Crystal record: ZrSnCl6 (P-31m)

This crystal was modelled from ZrTiCl6 (P-31m; itself made from ZrCl3 by substitution) by replacing Ti by Sn.

Method
We optimised the atoms and lattice with plane-wave rev-vdW-DF2 in VASP, keeping the symmetry. We then ran r2SCAN (VASP) on the result.

Computing times, on virtual CPUs of a shared server
Method | k-points | One run
rev-vdW-DF2 (VASP) | 7×7×7 | 3.1 min on 4 CPUs
r2SCAN (VASP) | 7×7×7 | 2.2 min on 8 CPUs
One run is the wall time to compute the 8-atom cell from scratch, at fixed geometry with those k-points, plus any analysis of its bands, orbitals and charges, which differs between methods.

Properties
Property | Method and value
Band gap (eV) | rev-vdW-DF2 gives 2.35, r2SCAN gives 2.62
Formation energy (eV/atom) | rev-vdW-DF2 gives −1.625
Volume per atom (Å³) | rev-vdW-DF2 gives 30.31
Harmonic-mean electron mass (m_e) | rev-vdW-DF2 gives 2.258
Harmonic-mean hole mass (m_e) | rev-vdW-DF2 gives 0.75

In rev-vdW-DF2 the gap is indirect; the valence edge is mainly Cl p and Sn s; the conduction edge is mainly Zr d.

Stability
At 0 K, local-orbital optB88-vdW in the program SIESTA finds no imaginary vibration at the zone centre.

Structure
The crystal is trigonal (P-31m). Its primitive cell in fractional coordinates:
a, b, c = 6.261, 6.261, 7.142 Å; α, β, γ = 90°, 90°, 120°
Cl 0.6839 0 0.7894
Cl 0.6839 0.6839 0.2106
Cl 0.3161 0 0.2106
Cl 0.3161 0.3161 0.7894
Cl 0 0.6839 0.7894
Cl 0 0.3161 0.2106
Sn 0 0 0.5
Zr 0 0 0